Relaxed structures: TaNbN2

The Nb and Ta atoms of TaNbN2 were arranged in different patterns on the sites that they share. All patterns used one cell of 16 atoms with 8 of these sites, and the atoms and the lattice relaxed.

TaNbN2 (P-6m2), P-6m2 order with 25% unlike pairs, relaxed in PBE (VASP):
{"group": "P-6m2", "cell": {"a": 2.956, "c": 5.783}, "sites": [["N", "2h", "1/3", "2/3", 0.2512], ["Nb", "1e", "2/3", "1/3", 0], ["Ta", "1f", "2/3", "1/3", 0.5]]}

TaNbN2 (P-6m2), P-6m2 order with 62% unlike pairs, relaxed in PBE (VASP):
{"group": "P-6m2", "cell": {"a": 5.912, "c": 5.782}, "sites": [["N", "2g", 0, 0, 0.2478], ["N", "6n", 0.0001, 0.5, 0.2499], ["Nb", "1c", "1/3", "2/3", 0], ["Nb", "3k", 0.3325, 0.1662, 0.5], ["Ta", "1d", "1/3", "2/3", 0.5], ["Ta", "3j", 0.3342, 0.1671, 0]]}
